Relaxed structures: GeTe

Biaxial strain was applied to GeTe in the (11-20) plane. Positive strain is tensile. The atoms and the rest of the lattice relaxed, so that the only stress is the imposed one.

GeTe (R3m), -0.8% biaxial strain in the (11-20) plane, relaxed in PBEsol (our DFT code):
{"group": "Cm", "cell": {"a": 7.152, "b": 4.177, "c": 4.209, "beta": 124.49}, "sites": [["Ge", "2a", 0.0007, 0, 0.0033], ["Te", "2a", 0.4783, 0, 0.4337]]}

GeTe (R3m), -0.8% biaxial strain in the (11-20) plane, relaxed in LDA (CP2K):
{"group": "Cm", "cell": {"a": 7.118, "b": 4.157, "c": 4.213, "beta": 124.27}, "sites": [["Ge", "2a", 0.0024, 0, 0.0077], ["Te", "2a", 0.4766, 0, 0.4293]]}

GeTe (R3m), +0.8% biaxial strain in the (11-20) plane, relaxed in PBEsol (our DFT code):
{"group": "Cm", "cell": {"a": 7.267, "b": 4.148, "c": 4.277, "beta": 124.49}, "sites": [["Ge", "2a", 0.003, 0, 0.0079], ["Te", "2a", 0.476, 0, 0.4291]]}

GeTe (R3m), +0.8% biaxial strain in the (11-20) plane, relaxed in LDA (CP2K):
{"group": "Cm", "cell": {"a": 7.232, "b": 4.128, "c": 4.281, "beta": 124.27}, "sites": [["Ge", "2a", 0.0042, 0, 0.0118], ["Te", "2a", 0.4748, 0, 0.4252]]}

GeTe (R3m), +1.6% biaxial strain in the (11-20) plane, relaxed in PBEsol (our DFT code):
{"group": "Cm", "cell": {"a": 7.325, "b": 4.133, "c": 4.311, "beta": 124.49}, "sites": [["Ge", "2a", 0.0043, 0, 0.01], ["Te", "2a", 0.4747, 0, 0.427]]}

GeTe (R3m), +1.6% biaxial strain in the (11-20) plane, relaxed in PBE (VASP):
{"group": "Cm", "cell": {"a": 7.44, "b": 4.199, "c": 4.454, "beta": 123.83}, "sites": [["Ge", "2a", 0.0076, 0, 0.0204], ["Te", "2a", 0.4714, 0, 0.4166]]}

GeTe (R3m), +1.6% biaxial strain in the (11-20) plane, relaxed in r2SCAN (VASP):
{"group": "Cm", "cell": {"a": 7.369, "b": 4.159, "c": 4.472, "beta": 123.31}, "sites": [["Ge", "2a", 0.0095, 0, 0.0267], ["Te", "2a", 0.4695, 0, 0.4103]]}

GeTe (R3m), +1.6% biaxial strain in the (11-20) plane, relaxed in LDA (CP2K):
{"group": "Cm", "cell": {"a": 7.29, "b": 4.113, "c": 4.315, "beta": 124.27}, "sites": [["Ge", "2a", 0.0052, 0, 0.0139], ["Te", "2a", 0.4738, 0, 0.4231]]}

GeTe (R3m), +1.6% biaxial strain in the (11-20) plane, other dimensions held, relaxed in PBEsol (our DFT code):
{"group": "Cm", "cell": {"a": 7.325, "b": 4.162, "c": 4.311, "beta": 124.49}, "sites": [["Ge", "2a", 0.0043, 0, 0.0106], ["Te", "2a", 0.4747, 0, 0.4264]]}

GeTe (R3m), +1.6% biaxial strain in the (11-20) plane, other dimensions held, relaxed in LDA (CP2K):
{"group": "Cm", "cell": {"a": 7.29, "b": 4.143, "c": 4.315, "beta": 124.27}, "sites": [["Ge", "2a", 0.0052, 0, 0.0145], ["Te", "2a", 0.4738, 0, 0.4225]]}
